Relaxed structures: HfMnRhFe

In HfMnRhFe, every Fe atom was replaced by Ni, Cu, Ru or Ir. Each began in the structure of HfMnRhFe, and the atoms and the lattice relaxed within its symmetry.

HfMnRhFe (P-42m), spin-polarized, relaxed in r2SCAN (VASP) (doubtful):
{"group": "P-42m", "cell": {"a": 6.354, "c": 5.969}, "sites": [["Fe", "4n", 0.2479, 0.2479, 0.2409], ["Hf", "1c", 0, 0, 0.5], ["Hf", "1d", 0.5, 0.5, 0], ["Hf", "2f", 0, 0.5, 0.5], ["Mn", "1a", 0, 0, 0], ["Mn", "1b", 0.5, 0.5, 0.5], ["Mn", "2e", 0, 0.5, 0], ["Rh", "4n", 0.2476, 0.2476, 0.7521]]}

HfMnRhIr (P-42m), spin-polarized, relaxed in r2SCAN (VASP):
{"group": "P-42m", "cell": {"a": 6.395, "c": 6.159}, "sites": [["Hf", "1c", 0, 0, 0.5], ["Hf", "1d", 0.5, 0.5, 0], ["Hf", "2f", 0, 0.5, 0.5], ["Ir", "4n", 0.2465, 0.2465, 0.2483], ["Mn", "1a", 0, 0, 0], ["Mn", "1b", 0.5, 0.5, 0.5], ["Mn", "2e", 0, 0.5, 0], ["Rh", "4n", 0.249, 0.249, 0.7546]]}

HfMnRhIr (P-42m), held on the lattice of HfMnRhFe, spin-polarized, relaxed in PBEsol (VASP):
{"group": "P-42m", "cell": {"a": 6.135, "c": 5.978}, "sites": [["Hf", "1c", 0, 0, 0.5], ["Hf", "1d", 0.5, 0.5, 0], ["Hf", "2f", 0, 0.5, 0.5], ["Ir", "4n", 0.2469, 0.2469, 0.2441], ["Mn", "1a", 0, 0, 0], ["Mn", "1b", 0.5, 0.5, 0.5], ["Mn", "2e", 0, 0.5, 0], ["Rh", "4n", 0.2489, 0.2489, 0.7574]]}
